Relaxed structures: RbLi2BiCl6

Films of RbLi2BiCl6 with (11-20) faces were cut to different thicknesses. Each has the bulk's composition, and bare surfaces. Indices refer to the conventional cell of the ordered crystal (R-3). The in-plane lattice was held at the bulk's, and all atoms relaxed.

The (11-20) surface of RbLi2BiCl6 (R-3), 6.6 Å film, relaxed in PBEsol (doubtful: the cells may differ in a second way, such as a distortion that only some of them made, so their differences needn't come from the stated change):
20
Lattice="10.9092 -0.0001 0 -2.9998 8.1774 0 0 0 18.5815" pbc="T T F"
Cl 1.634 3.009 6.29
Bi -0.668 3.151 7.359
Cl 3.43 7.138 7.373
Cl 9.855 0.547 7.557
Rb 4.269 4.175 7.852
Cl -0.597 5.852 7.872
Cl 7.407 3.167 7.952
Li 7.546 0.758 8.212
Li 1.42 6.981 8.357
Cl 3.726 1.067 8.868
Cl 0.229 3.021 9.714
Li -0.465 5.285 10.225
Li 7.318 3.331 10.369
Cl 7.457 0.922 10.63
Cl 1.552 6.414 10.709
Rb 7.595 8.091 10.729
Cl 5.008 3.542 11.025
Bi 4.623 0.937 11.223
Cl 8.434 5.128 11.208
Cl 2.321 1.079 12.292

The (11-20) surface of RbLi2BiCl6 (R-3), 9.9 Å film, relaxed in PBEsol:
30
Lattice="10.9092 -0.0001 0 -2.9998 8.1774 0 0 0 21.8657" pbc="T T F"
Cl 8.806 1.751 6.591
Cl 3.481 6.746 6.605
Cl 0.885 4.325 6.696
Li 7.059 0.49 7.617
Bi 9.342 4.082 7.64
Li 1.456 6.513 7.74
Rb 4.01 3.931 7.782
Cl 4.63 0.821 8.483
Cl -0.979 6.482 8.857
Cl 7.018 4.025 9.012
Cl -0.585 3.086 9.761
Cl 7.907 0.405 9.88
Cl 2.282 5.652 9.975
Rb 0 0 10.933
Bi 5.455 0 10.933
Li 7.906 2.782 10.945
Li 0.003 5.395 10.921
Cl 5.627 2.525 11.891
Cl 0.002 7.773 11.986
Cl 8.494 5.091 12.105
Cl 0.891 4.152 12.854
Cl 8.889 1.695 13.009
Cl 3.279 7.357 13.383
Li 6.454 1.664 14.126
Rb 3.899 4.246 14.084
Bi -1.432 4.095 14.226
Li 0.851 7.687 14.249
Cl 7.025 3.853 15.17
Cl 4.428 1.432 15.261
Cl -0.896 6.426 15.275

The (11-20) surface of RbLi2BiCl6 (R-3), 9.9 Å film, relaxed in r2SCAN:
30
Lattice="11.0143 0.0043 0 -3.0254 8.2552 0 0 0 21.8657" pbc="T T F"
Cl 8.902 1.784 6.577
Cl 3.547 6.813 6.58
Cl 0.887 4.374 6.668
Li 7.161 0.485 7.589
Bi 9.433 4.14 7.605
Li 1.504 6.574 7.705
Rb 4.056 3.947 7.762
Cl 4.68 0.818 8.469
Cl -0.986 6.533 8.85
Cl 7.102 4.081 8.997
Cl -0.594 3.122 9.716
Cl 7.971 0.403 9.874
Cl 2.317 5.715 9.975
Rb 0 0 10.933
Bi 5.507 0.002 10.933
Li 7.964 2.822 10.948
Li 0.025 5.437 10.918
Cl 5.672 2.544 11.891
Cl 0.017 7.856 11.992
Cl 8.582 5.137 12.149
Cl 0.887 4.178 12.869
Cl 8.974 1.727 13.016
Cl 3.309 7.441 13.396
Rb 3.932 4.312 14.103
Li 6.485 1.686 14.161
Bi -1.444 4.119 14.261
Li 0.828 7.775 14.277
Cl 7.102 3.885 15.198
Cl 4.442 1.447 15.285
Cl -0.914 6.475 15.288

The (11-20) surface of RbLi2BiCl6 (R-3), 13.1 Å film, relaxed in PBEsol (doubtful: the cells may differ in a second way, such as a distortion that only some of them made, so their differences needn't come from the stated change):
40
Lattice="10.9092 -0.0001 0 -2.9998 8.1774 0 0 0 25.1499" pbc="T T F"
Cl 2.051 3.524 7.012
Cl 10.305 0.607 7.105
Cl 4.444 6.289 7.253
Bi -0.442 3.174 7.656
Li 7.965 0.208 8.013
Li 2.269 5.976 7.981
Cl 7.866 2.754 8.467
Cl -0.233 5.773 8.47
Cl 5.105 0.305 8.579
Rb 4.821 3.553 8.744
Rb -2.421 7.594 9.84
Cl 0.175 2.629 10.048
Cl 2.634 5.257 10.396
Cl 5.409 8.12 10.423
Li 8.295 2.386 10.933
Li 0.241 5.143 10.955
Bi 2.767 7.882 11.072
Cl 8.676 4.787 11.387
Cl 5.9 2.314 11.709
Cl 0.183 7.651 11.761
Cl 8.964 1.775 13.441
Cl 0.771 4.615 13.389
Cl 3.188 7.479 13.763
Bi 9.097 4.384 14.078
Li 6.569 1.703 14.217
Li 0.714 7.123 14.195
Cl 6.455 4.146 14.726
Cl -1.679 7.009 14.754
Cl 3.779 1.46 15.102
Rb 3.376 4.672 15.31
Rb 10.043 0.535 16.406
Cl -1.151 3.784 16.571
Cl 6.998 1.334 16.683
Cl 1.188 6.493 16.68
Li 6.898 3.881 17.137
Li -1.314 6.29 17.169
Bi 4.396 0.914 17.494
Cl 7.42 5.977 17.897
Cl 4.559 3.481 18.045
Cl 1.904 0.565 18.138

The (11-20) surface of RbLi2BiCl6 (R-3), 13.1 Å film, relaxed in r2SCAN (doubtful: the cells may differ in a second way, such as a distortion that only some of them made, so their differences needn't come from the stated change):
40
Lattice="11.0143 0.0043 0 -3.0254 8.2552 0 0 0 25.1499" pbc="T T F"
Cl 2.07 3.579 6.943
Cl 10.488 0.619 7.073
Cl 4.383 6.492 7.169
Bi -0.418 3.214 7.569
Li 8.171 0.251 7.935
Li 2.221 6.156 7.941
Cl 7.951 2.772 8.372
Cl -0.288 5.821 8.401
Cl 4.953 0.38 8.625
Rb 4.891 3.698 8.672
Rb -2.429 7.696 9.899
Cl 0.193 2.682 9.969
Cl 2.633 5.379 10.334
Cl 5.429 8.225 10.369
Li 8.327 2.433 10.868
Li 0.239 5.154 10.918
Bi 2.755 8.014 11.053
Cl 8.763 4.815 11.379
Cl 5.949 2.373 11.688
Cl 0.192 7.759 11.817
Cl 0.777 4.626 13.332
Cl 9.06 1.761 13.462
Cl 3.221 7.574 13.771
Bi 9.229 4.375 14.097
Li 0.73 7.231 14.232
Li 6.681 1.701 14.282
Cl 6.555 4.165 14.781
Cl -1.664 7.006 14.816
Cl 3.801 1.447 15.181
Rb 3.398 4.689 15.251
Rb 10.118 0.436 16.478
Cl -0.959 3.749 16.525
Cl 1.257 6.564 16.749
Cl 7.058 1.362 16.778
Li 6.838 3.883 17.215
Li -1.252 6.229 17.209
Bi 4.412 0.916 17.581
Cl 7.6 5.897 17.981
Cl 4.521 3.515 18.077
Cl 1.924 0.551 18.207
